Relaxed structures: CaIn6Ga

One point defect at a time was put into CaIn6Ga: In vacancy (site 2 of 2); B interstitial. The perfect cell has 32 atoms. Its lattice was held, and the atoms relaxed.

CaIn6Ga (P4/mmm), relaxed in r2SCAN+SOC:
{"group": "P4/mmm", "cell": {"a": 6.812, "c": 4.364}, "sites": [["Ca", "1a", 0, 0, 0], ["Ga", "1c", 0.5, 0.5, 0], ["In", "2f", 0, 0.5, 0], ["In", "4k", 0.2648, 0.2648, 0.5]]}

A neutral In vacancy (site 2 of 2) in CaIn6Ga (P4/mmm), 32-atom cell, relaxed in r2SCAN:
{"group": "Imm2", "cell": {"a": 9.642, "b": 17.454, "c": 9.642}, "sites": [["Ca", "4d", 0, 0.1208, 0.0012], ["Ca", "4d", 0, 0.3768, 0.0065], ["Ga", "4d", 0, 0.1228, 0.5044], ["Ga", "4d", 0, 0.3713, 0.4792], ["In", "2a", 0, 0, 0.2726], ["In", "2a", 0, 0, 0.7355], ["In", "2b", 0, 0.5, 0.7411], ["In", "4c", 0.2137, 0.5, 0.4904], ["In", "4c", 0.2368, 0, 0.5061], ["In", "4d", 0, 0.2463, 0.2622], ["In", "4d", 0, 0.2504, 0.7365], ["In", "8e", 0.2364, 0.2495, 0.5023], ["In", "8e", 0.2491, 0.3767, 0.7519], ["In", "8e", 0.2499, 0.1236, 0.7496]]}

A neutral In vacancy (site 2 of 2) in CaIn6Ga (P4/mmm), 32-atom cell, relaxed in PBEsol:
{"group": "Imm2", "cell": {"a": 9.507, "b": 17.423, "c": 9.507}, "sites": [["Ca", "4d", 0, 0.1217, 0.0003], ["Ca", "4d", 0, 0.3782, 0.0061], ["Ga", "4d", 0, 0.1241, 0.5031], ["Ga", "4d", 0, 0.3725, 0.4872], ["In", "2a", 0, 0, 0.2672], ["In", "2a", 0, 0, 0.7375], ["In", "2b", 0, 0.5, 0.7411], ["In", "4c", 0.2205, 0.5, 0.4909], ["In", "4c", 0.2367, 0, 0.5043], ["In", "4d", 0, 0.2479, 0.2599], ["In", "4d", 0, 0.2504, 0.7392], ["In", "8e", 0.239, 0.2491, 0.5013], ["In", "8e", 0.2482, 0.3765, 0.2505], ["In", "8e", 0.2493, 0.3765, 0.7506]]}

A neutral In vacancy (site 2 of 2) in CaIn6Ga (P4/mmm), 32-atom cell, relaxed in r2SCAN+SOC:
{"group": "Imm2", "cell": {"a": 9.634, "b": 17.455, "c": 9.634}, "sites": [["Ca", "4d", 0, 0.1233, 0.0068], ["Ca", "4d", 0, 0.3792, 0.0013], ["Ga", "4d", 0, 0.1285, 0.4772], ["Ga", "4d", 0, 0.3772, 0.5046], ["In", "2a", 0, 0, 0.7415], ["In", "2b", 0, 0.5, 0.2728], ["In", "2b", 0, 0.5, 0.7358], ["In", "4c", 0.2138, 0, 0.4909], ["In", "4c", 0.237, 0.5, 0.5064], ["In", "4d", 0, 0.2494, 0.7365], ["In", "4d", 0, 0.2539, 0.262], ["In", "8e", 0.2363, 0.2504, 0.5023], ["In", "8e", 0.2489, 0.1233, 0.7519], ["In", "8e", 0.2497, 0.3764, 0.7498]]}

A neutral B interstitial in CaIn6Ga (P4/mmm), 32-atom cell, relaxed in r2SCAN:
{"group": "Imm2", "cell": {"a": 9.642, "b": 17.454, "c": 9.642}, "sites": [["B", "2b", 0, 0.5, 0.2987], ["Ca", "2a", 0, 0, 0.0071], ["Ca", "2b", 0, 0.5, 0.0177], ["Ca", "4d", 0, 0.2547, 0.9963], ["Ga", "2a", 0, 0, 0.5079], ["Ga", "2b", 0, 0.5, 0.5191], ["Ga", "4d", 0, 0.2492, 0.5137], ["In", "4c", 0.2414, 0, 0.2604], ["In", "4c", 0.244, 0, 0.7607], ["In", "4d", 0, 0.1254, 0.7461], ["In", "4d", 0, 0.128, 0.2656], ["In", "4d", 0, 0.3639, 0.2647], ["In", "4d", 0, 0.3829, 0.7352], ["In", "8e", 0.2317, 0.124, 0.5039], ["In", "8e", 0.2416, 0.3723, 0.508], ["In", "8e", 0.249, 0.2507, 0.7542]]}

A neutral B interstitial in CaIn6Ga (P4/mmm), 32-atom cell, relaxed in PBEsol:
{"group": "Imm2", "cell": {"a": 9.507, "b": 17.423, "c": 9.507}, "sites": [["B", "2b", 0, 0.5, 0.3003], ["Ca", "2a", 0, 0, 0.0066], ["Ca", "2b", 0, 0.5, 0.0177], ["Ca", "4d", 0, 0.2531, 0.9989], ["Ga", "2a", 0, 0, 0.5068], ["Ga", "2b", 0, 0.5, 0.5237], ["Ga", "4d", 0, 0.249, 0.5116], ["In", "4c", 0.243, 0, 0.7581], ["In", "4c", 0.2441, 0, 0.2585], ["In", "4d", 0, 0.1257, 0.7474], ["In", "4d", 0, 0.1269, 0.265], ["In", "4d", 0, 0.3647, 0.263], ["In", "4d", 0, 0.3803, 0.7402], ["In", "8e", 0.2355, 0.1242, 0.5042], ["In", "8e", 0.2415, 0.3734, 0.5062], ["In", "8e", 0.2491, 0.2513, 0.7546]]}

A neutral B interstitial in CaIn6Ga (P4/mmm), 32-atom cell, relaxed in r2SCAN+SOC:
{"group": "Imm2", "cell": {"a": 9.634, "b": 17.455, "c": 9.634}, "sites": [["B", "2b", 0, 0.5, 0.2988], ["Ca", "2a", 0, 0, 0.007], ["Ca", "2b", 0, 0.5, 0.0176], ["Ca", "4d", 0, 0.2548, 0.9962], ["Ga", "2a", 0, 0, 0.5085], ["Ga", "2b", 0, 0.5, 0.5192], ["Ga", "4d", 0, 0.2491, 0.5137], ["In", "4c", 0.2412, 0, 0.2605], ["In", "4c", 0.2441, 0, 0.7609], ["In", "4d", 0, 0.1254, 0.7461], ["In", "4d", 0, 0.1279, 0.2655], ["In", "4d", 0, 0.3639, 0.2648], ["In", "4d", 0, 0.383, 0.7351], ["In", "8e", 0.2317, 0.124, 0.5038], ["In", "8e", 0.2417, 0.3723, 0.508], ["In", "8e", 0.2491, 0.2506, 0.7541]]}
